Relaxed structures: Mn2IrNi3Ga2

In Mn2IrNi3Ga2, one Ni atom in 12 (site 2 of 3) was replaced by Li or Au. All runs used one cell of 32 atoms, in which the atoms and the lattice relaxed.

Mn2IrNi3Ga2 (P-4m2), spin-polarized, relaxed in r2SCAN:
{"group": "P-4m2", "cell": {"a": 3.922, "c": 6.512}, "sites": [["Ga", "2g", 0, 0.5, 0.7573], ["Ir", "1d", 0, 0, 0.5], ["Mn", "2g", 0, 0.5, 0.2413], ["Ni", "1a", 0, 0, 0], ["Ni", "1b", 0.5, 0.5, 0], ["Ni", "1c", 0.5, 0.5, 0.5]]}

Li substituting for Ni (site 2 of 3) in Mn2IrNi3Ga2 (P-4m2), 1 in 12, spin-polarized, relaxed in PBEsol:
{"group": "I-4m2", "cell": {"a": 7.727, "c": 13.088}, "sites": [["Ga", "8i", 0, 0.2486, 0.62], ["Ga", "8i", 0, 0.2532, 0.1198], ["Ir", "8h", 0.2495, 0.2505, 0.75], ["Li", "2a", 0, 0, 0], ["Mn", "8i", 0, 0.2478, 0.3781], ["Mn", "8i", 0, 0.2526, 0.8789], ["Ni", "2b", 0, 0, 0.5], ["Ni", "2c", 0, 0.5, 0.25], ["Ni", "2d", 0, 0.5, 0.75], ["Ni", "4e", 0, 0, 0.2453], ["Ni", "4f", 0, 0.5, 0.0005], ["Ni", "8g", 0.2477, 0.2477, 0.5]]}

Au substituting for Ni (site 2 of 3) in Mn2IrNi3Ga2 (P-4m2), 1 in 12, spin-polarized, relaxed in PBEsol:
{"group": "I-4m2", "cell": {"a": 7.67, "c": 13.514}, "sites": [["Au", "2a", 0, 0, 0], ["Ga", "8i", 0, 0.2478, 0.6199], ["Ga", "8i", 0, 0.2601, 0.1248], ["Ir", "8h", 0.2497, 0.2503, 0.75], ["Mn", "8i", 0, 0.2477, 0.378], ["Mn", "8i", 0, 0.2593, 0.8746], ["Ni", "2b", 0, 0, 0.5], ["Ni", "2c", 0, 0.5, 0.25], ["Ni", "2d", 0, 0.5, 0.75], ["Ni", "4e", 0, 0, 0.2494], ["Ni", "4f", 0, 0.5, 0.0005], ["Ni", "8g", 0.2477, 0.2477, 0.5]]}

Au substituting for Ni (site 2 of 3) in Mn2IrNi3Ga2 (P-4m2), 1 in 12, spin-polarized, relaxed in r2SCAN:
{"group": "I-4m2", "cell": {"a": 7.849, "c": 13.289}, "sites": [["Au", "2a", 0, 0, 0], ["Ga", "8i", 0, 0.248, 0.6212], ["Ga", "8i", 0, 0.2598, 0.1267], ["Ir", "8h", 0.2498, 0.2502, 0.75], ["Mn", "8i", 0, 0.2482, 0.3792], ["Mn", "8i", 0, 0.2596, 0.8753], ["Ni", "2b", 0, 0, 0.5], ["Ni", "2c", 0, 0.5, 0.25], ["Ni", "2d", 0, 0.5, 0.75], ["Ni", "4e", 0, 0, 0.2502], ["Ni", "4f", 0, 0.5, 0.0008], ["Ni", "8g", 0.2483, 0.2483, 0.5]]}
